Relaxed structures: SnPb3TeSe3

In SnPb3TeSe3, one Te atom in 4 was replaced by As, Sb or Bi. All runs used one cell of 32 atoms, in which the atoms and the lattice relaxed.

Sb substituting for Te in SnPb3TeSe3 (Cm), 1 in 4, relaxed in PBE:
32
Lattice="0.0758 10.2643 -3.5879 -8.8512 -5.1978 -3.5879 -8.9323 5.157 3.8282" pbc="T T T"
Sn -8.941 2.586 -3.464
Pb -13.227 2.651 -3.545
Pb -11.139 6.318 -3.508
Pb -6.686 6.437 -3.498
Sn -4.479 10.316 -3.464
Sn -13.375 10.299 -3.248
Te -6.566 1.226 -1.962
Te -2.113 8.939 -1.962
Se -8.822 -2.638 -1.934
Se -10.938 1.313 -1.922
Se -8.836 4.95 -1.92
Se -4.366 5.098 -1.922
Sb -10.994 8.924 -1.854
Se -6.473 9.043 -1.92
Se -13.263 5.064 -1.803
Se -15.382 9.014 -1.795
Pb -6.753 3.731 0.043
Pb -8.885 0.089 0.079
Pb -2.295 3.902 0.093
Pb -15.64 3.764 0.193
Pb -11.166 3.869 0.174
Pb -13.257 7.835 0.154
Pb -11.182 11.428 0.154
Pb -6.702 11.601 0.174
Sn -9.06 7.808 0.28
Se -4.45 2.417 1.666
Se -13.341 2.415 1.793
Se -8.861 2.555 1.785
Te -6.618 6.398 1.754
Se -10.989 6.478 1.796
Se -8.873 10.143 1.796
Pb -8.924 5.264 3.781

Bi substituting for Te in SnPb3TeSe3 (Cm), 1 in 4, relaxed in PBE:
32
Lattice="0.0817 10.2867 -3.5938 -8.8677 -5.2141 -3.5938 -8.9498 5.1672 3.8455" pbc="T T T"
Pb -11.162 -1.306 -3.471
Pb -13.248 2.646 -3.543
Sn -8.949 2.585 -3.477
Pb -11.174 6.263 -3.525
Pb -6.71 6.457 -3.491
Sn -4.476 10.333 -3.477
Sn -13.435 10.34 -3.248
Te -6.569 1.233 -1.974
Te -2.115 8.948 -1.974
Se -8.838 -2.648 -1.944
Se -10.945 1.318 -1.93
Se -8.85 4.944 -1.927
Se -4.381 5.113 -1.917
Bi -10.993 8.93 -1.889
Se -6.47 9.067 -1.927
Se -13.293 5.054 -1.805
Se -15.417 9.03 -1.784
Pb -8.855 0.134 0.068
Pb -6.76 3.739 0.051
Pb -15.671 3.77 0.211
Pb -11.186 3.874 0.192
Pb -13.283 7.869 0.187
Pb -11.219 11.444 0.187
Pb -6.711 11.626 0.192
Sn -9.062 7.816 0.325
Se -4.458 2.409 1.664
Se -13.373 2.425 1.809
Se -8.868 2.574 1.789
Te -6.636 6.415 1.769
Se -11.011 6.487 1.814
Se -8.886 10.167 1.814
Pb -8.945 5.275 3.804
